Relaxed structures: FeCo

The outermost plane of Co on both faces of a (110) film of FeCo was replaced by Al, Ni or Mo. The film has 8 atoms in its cell. They relaxed, at the in-plane lattice that an earlier step gave it.

A (110) film of FeCo, about 8 Å thick, with Al for the outermost Co, spin-polarized, relaxed in PBEsol (Quantum ESPRESSO):
8
Lattice="2.799 0 0 0 3.9584 0 0 0 18.9866" pbc="T T F"
Al 1.4 0 6.206
Fe 0 1.979 6.652
Fe 0 0 8.433
Co 1.4 1.979 8.575
Co 1.4 0 10.412
Fe 0 1.979 10.553
Fe 0 0 12.334
Al 1.4 1.979 12.781

A (110) film of FeCo, about 8 Å thick, with Ni for the outermost Co, spin-polarized, relaxed in PBEsol (Quantum ESPRESSO):
8
Lattice="2.799 0 0 0 3.9584 0 0 0 18.9866" pbc="T T F"
Fe 0 1.979 6.458
Ni 1.4 0 6.633
Co 1.4 1.979 8.447
Fe 0 0 8.541
Fe 0 1.979 10.445
Co 1.4 0 10.54
Ni 1.4 1.979 12.354
Fe 0 0 12.528

A (110) film of FeCo, about 8 Å thick, with Mo for the outermost Co, spin-polarized, relaxed in PBEsol (Quantum ESPRESSO):
8
Lattice="2.799 0 0 0 3.9584 0 0 0 18.9866" pbc="T T F"
Mo 1.4 0 6.341
Fe 0 1.979 6.552
Fe 0 0 8.459
Co 1.4 1.979 8.541
Co 1.4 0 10.445
Fe 0 1.979 10.527
Fe 0 0 12.435
Mo 1.4 1.979 12.646
